Relaxed structures: In2Ga3AlP6

In In2Ga3AlP6, every In atom was replaced by Sb or Au. Each began in the structure of In2Ga3AlP6, and the atoms and the lattice relaxed within its symmetry.

In2Ga3AlP6 (Cm), relaxed in PBE (VASP):
{"group": "Cm", "cell": {"a": 20.76, "b": 3.993, "c": 6.934, "beta": 109.33}, "sites": [["Al", "2a", 0.3348, 0.5, 0.1709], ["Ga", "2a", 0.0004, 0, 0.0054], ["Ga", "2a", 0.1643, 0.5, 0.3288], ["Ga", "2a", 0.4999, 0, 0.4953], ["In", "2a", 0.166, 0, 0.8354], ["In", "2a", 0.3349, 0, 0.665], ["P", "2a", 0.1214, 0.5, 0.6055], ["P", "2a", 0.122, 0, 0.1374], ["P", "2a", 0.2865, 0.5, 0.4371], ["P", "2a", 0.2967, 0, 0.9784], ["P", "2a", 0.4573, 0.5, 0.293], ["P", "2a", 0.4658, 0, 0.7977]]}
